Relaxed structures: Cd6ZnS7

In Cd6ZnS7, every Cd atom was replaced by Mg, Sn or Hg. Each began in the structure of Cd6ZnS7, and the atoms and the lattice relaxed within its symmetry.

Sn6ZnS7 (I-4m2), held on the lattice of Cd6ZnS7, relaxed in LDA (VASP):
{"group": "I-4m2", "cell": {"a": 4.023, "c": 40.166}, "sites": [["S", "2c", 0, 0.5, 0.25], ["S", "4f", 0, 0.5, 0.0952], ["S", "4f", 0, 0.5, 0.5211], ["S", "4f", 0, 0.5, 0.6739], ["Sn", "4e", 0, 0, 0.1353], ["Sn", "4e", 0, 0, 0.2882], ["Sn", "4e", 0, 0, 0.4414], ["Zn", "2a", 0, 0, 0]]}
